Relaxed structures: Mo3Te4

In Mo3Te4, one Te atom in 16 (3-fold site) was replaced by P or I. All runs used one cell of 28 atoms, in which the atoms and the lattice relaxed.

Mo3Te4 (R-3), relaxed in TM (VASP):
{"group": "R-3", "cell": {"a": 10.177, "c": 11.685}, "sites": [["Mo", "18f", 0.0185, 0.1605, 0.4021], ["Te", "6c", 0, 0, 0.2093], ["Te", "18f", 0.0012, 0.3718, 0.2532]]}

Mo3Te4 (R-3), relaxed in r2SCAN+SOC (our DFT code):
{"group": "R-3", "cell": {"a": 10.442, "c": 11.804}, "sites": [["Mo", "18f", 0.0139, 0.1544, 0.4047], ["Te", "6c", 0, 0, 0.2126], ["Te", "18f", 0.0108, 0.3746, 0.2565]]}

Mo3Te4 (R-3), relaxed in LDA (CP2K):
{"group": "R-3", "cell": {"a": 10.16, "c": 11.639}, "sites": [["Mo", "18f", 0.0165, 0.1581, 0.4032], ["Te", "6c", 0, 0, 0.2083], ["Te", "18f", 0.0012, 0.3701, 0.2541]]}

P substituting for Te (3-fold site) in Mo3Te4 (R-3), 1 in 16, relaxed in r2SCAN (our DFT code):
{"group": "R3", "cell": {"a": 10.294, "c": 23.935}, "sites": [["Mo", "9b", 0.0142, 0.1562, 0.7965], ["Mo", "9b", 0.0153, 0.1565, 0.2978], ["Mo", "9b", 0.1563, 0.1394, 0.2008], ["Mo", "9b", 0.1576, 0.1411, 0.7017], ["P", "3a", 0, 0, 0.1221], ["Te", "3a", 0, 0, 0.392], ["Te", "3a", 0, 0, 0.6076], ["Te", "3a", 0, 0, 0.891], ["Te", "9b", 0.0029, 0.3707, 0.3729], ["Te", "9b", 0.0065, 0.3706, 0.8732], ["Te", "9b", 0.0348, 0.6948, 0.4595], ["Te", "9b", 0.0364, 0.6953, 0.96]]}

P substituting for Te (3-fold site) in Mo3Te4 (R-3), 1 in 16, relaxed in PBEsol (our DFT code):
{"group": "R3", "cell": {"a": 9.974, "c": 23.718}, "sites": [["Mo", "9b", 0.0176, 0.1623, 0.7976], ["Mo", "9b", 0.0183, 0.1632, 0.2989], ["Mo", "9b", 0.162, 0.1421, 0.2001], ["Mo", "9b", 0.1644, 0.1437, 0.7008], ["P", "3a", 0, 0, 0.1204], ["Te", "3a", 0, 0, 0.3931], ["Te", "3a", 0, 0, 0.6068], ["Te", "3a", 0, 0, 0.8922], ["Te", "9b", 0.002, 0.6336, 0.6248], ["Te", "9b", 0.0038, 0.6356, 0.1244], ["Te", "9b", 0.0376, 0.3374, 0.208], ["Te", "9b", 0.0425, 0.3415, 0.708]]}

P substituting for Te (3-fold site) in Mo3Te4 (R-3), 1 in 16, relaxed in TM (VASP):
{"group": "R3", "cell": {"a": 10.028, "c": 23.689}, "sites": [["Mo", "9b", 0.0187, 0.1625, 0.7978], ["Mo", "9b", 0.0192, 0.1633, 0.2992], ["Mo", "9b", 0.1619, 0.1412, 0.1999], ["Mo", "9b", 0.1647, 0.1426, 0.7006], ["P", "3a", 0, 0, 0.1197], ["Te", "3a", 0, 0, 0.3936], ["Te", "3a", 0, 0, 0.6063], ["Te", "3a", 0, 0, 0.8926], ["Te", "9b", 0.0012, 0.6325, 0.625], ["Te", "9b", 0.0033, 0.634, 0.1248], ["Te", "9b", 0.0379, 0.3366, 0.2078], ["Te", "9b", 0.044, 0.3416, 0.7076]]}

P substituting for Te (3-fold site) in Mo3Te4 (R-3), 1 in 16, relaxed in r2SCAN+SOC (our DFT code):
{"group": "R3", "cell": {"a": 10.3, "c": 23.962}, "sites": [["Mo", "9b", 0.0131, 0.1557, 0.7965], ["Mo", "9b", 0.0143, 0.1559, 0.2978], ["Mo", "9b", 0.1552, 0.1397, 0.201], ["Mo", "9b", 0.157, 0.1417, 0.7019], ["P", "3a", 0, 0, 0.1219], ["Te", "3a", 0, 0, 0.3921], ["Te", "3a", 0, 0, 0.6077], ["Te", "3a", 0, 0, 0.891], ["Te", "9b", 0.0038, 0.3703, 0.3729], ["Te", "9b", 0.0071, 0.3702, 0.8733], ["Te", "9b", 0.0343, 0.6936, 0.4593], ["Te", "9b", 0.036, 0.6945, 0.9598]]}

P substituting for Te (3-fold site) in Mo3Te4 (R-3), 1 in 16, relaxed in HSE06 (our DFT code):
{"group": "R3", "cell": {"a": 10.125, "c": 24.037}, "sites": [["Mo", "9b", 0.013, 0.1569, 0.7961], ["Mo", "9b", 0.0159, 0.1581, 0.298], ["Mo", "9b", 0.156, 0.1396, 0.2011], ["Mo", "9b", 0.1589, 0.1432, 0.7021], ["P", "3a", 0, 0, 0.1218], ["Te", "3a", 0, 0, 0.3909], ["Te", "3a", 0, 0, 0.6091], ["Te", "3a", 0, 0, 0.8896], ["Te", "9b", 0.0006, 0.3674, 0.3741], ["Te", "9b", 0.0039, 0.3672, 0.8749], ["Te", "9b", 0.0308, 0.6936, 0.4581], ["Te", "9b", 0.0335, 0.6956, 0.9584]]}

P substituting for Te (3-fold site) in Mo3Te4 (R-3), 1 in 16, relaxed in LDA (CP2K):
{"group": "R3", "cell": {"a": 10.041, "c": 23.501}, "sites": [["Mo", "9b", 0.0173, 0.1602, 0.7973], ["Mo", "9b", 0.0178, 0.1604, 0.2985], ["Mo", "9b", 0.16, 0.1405, 0.2002], ["Mo", "9b", 0.1616, 0.1414, 0.7011], ["P", "3a", 0, 0, 0.1198], ["Te", "3a", 0, 0, 0.3944], ["Te", "3a", 0, 0, 0.6053], ["Te", "3a", 0, 0, 0.8935], ["Te", "9b", 0.0009, 0.6329, 0.6261], ["Te", "9b", 0.0027, 0.6345, 0.1256], ["Te", "9b", 0.0369, 0.3358, 0.2068], ["Te", "9b", 0.0425, 0.341, 0.7068]]}

I substituting for Te (3-fold site) in Mo3Te4 (R-3), 1 in 16, relaxed in r2SCAN (our DFT code):
{"group": "R3", "cell": {"a": 10.46, "c": 23.566}, "sites": [["I", "3a", 0, 0, 0.1046], ["Mo", "9b", 0.0132, 0.1541, 0.2973], ["Mo", "9b", 0.0137, 0.1544, 0.7981], ["Mo", "9b", 0.1533, 0.1404, 0.7021], ["Mo", "9b", 0.1543, 0.1414, 0.2032], ["Te", "3a", 0, 0, 0.3938], ["Te", "3a", 0, 0, 0.6057], ["Te", "3a", 0, 0, 0.8944], ["Te", "9b", 0.0108, 0.3742, 0.8717], ["Te", "9b", 0.0138, 0.3735, 0.3719], ["Te", "9b", 0.0411, 0.6972, 0.961], ["Te", "9b", 0.0435, 0.6989, 0.4619]]}

I substituting for Te (3-fold site) in Mo3Te4 (R-3), 1 in 16, relaxed in PBEsol (our DFT code):
{"group": "R3", "cell": {"a": 10.198, "c": 23.264}, "sites": [["I", "3a", 0, 0, 0.1043], ["Mo", "9b", 0.0171, 0.1592, 0.2981], ["Mo", "9b", 0.0177, 0.1598, 0.7989], ["Mo", "9b", 0.1585, 0.1419, 0.7012], ["Mo", "9b", 0.1596, 0.1428, 0.2019], ["Te", "3a", 0, 0, 0.3951], ["Te", "3a", 0, 0, 0.6042], ["Te", "3a", 0, 0, 0.8956], ["Te", "9b", 0.002, 0.3725, 0.8726], ["Te", "9b", 0.0051, 0.3718, 0.3726], ["Te", "9b", 0.0396, 0.7042, 0.9604], ["Te", "9b", 0.0422, 0.7064, 0.4612]]}

I substituting for Te (3-fold site) in Mo3Te4 (R-3), 1 in 16, relaxed in TM (VASP):
{"group": "R3", "cell": {"a": 10.256, "c": 23.186}, "sites": [["I", "3a", 0, 0, 0.1031], ["Mo", "9b", 0.018, 0.1593, 0.2984], ["Mo", "9b", 0.0186, 0.1598, 0.7993], ["Mo", "9b", 0.1586, 0.1411, 0.7008], ["Mo", "9b", 0.1598, 0.142, 0.2016], ["Te", "3a", 0, 0, 0.3961], ["Te", "3a", 0, 0, 0.6033], ["Te", "3a", 0, 0, 0.8966], ["Te", "9b", 0.0026, 0.374, 0.8724], ["Te", "9b", 0.0058, 0.3734, 0.3724], ["Te", "9b", 0.0411, 0.705, 0.9606], ["Te", "9b", 0.0437, 0.7072, 0.4615]]}

I substituting for Te (3-fold site) in Mo3Te4 (R-3), 1 in 16, relaxed in r2SCAN+SOC (our DFT code):
{"group": "R3", "cell": {"a": 10.5, "c": 23.444}, "sites": [["I", "3a", 0, 0, 0.1038], ["Mo", "9b", 0.013, 0.1533, 0.2974], ["Mo", "9b", 0.0136, 0.1537, 0.7983], ["Mo", "9b", 0.1529, 0.1399, 0.7021], ["Mo", "9b", 0.1537, 0.1409, 0.2031], ["Te", "3a", 0, 0, 0.3945], ["Te", "3a", 0, 0, 0.6051], ["Te", "3a", 0, 0, 0.895], ["Te", "9b", 0.0118, 0.3759, 0.8709], ["Te", "9b", 0.0147, 0.3751, 0.3711], ["Te", "9b", 0.0426, 0.698, 0.9617], ["Te", "9b", 0.0448, 0.6992, 0.4626]]}

I substituting for Te (3-fold site) in Mo3Te4 (R-3), 1 in 16, relaxed in LDA (CP2K):
{"group": "R3", "cell": {"a": 10.226, "c": 23.088}, "sites": [["I", "3a", 0, 0, 0.1022], ["Mo", "9b", 0.016, 0.1573, 0.298], ["Mo", "9b", 0.0165, 0.1576, 0.7989], ["Mo", "9b", 0.1565, 0.141, 0.7012], ["Mo", "9b", 0.1576, 0.1419, 0.2021], ["Te", "3a", 0, 0, 0.3966], ["Te", "3a", 0, 0, 0.6027], ["Te", "3a", 0, 0, 0.8972], ["Te", "9b", 0.0024, 0.3718, 0.8721], ["Te", "9b", 0.0055, 0.3712, 0.3721], ["Te", "9b", 0.0388, 0.7032, 0.9608], ["Te", "9b", 0.0412, 0.7049, 0.4617]]}
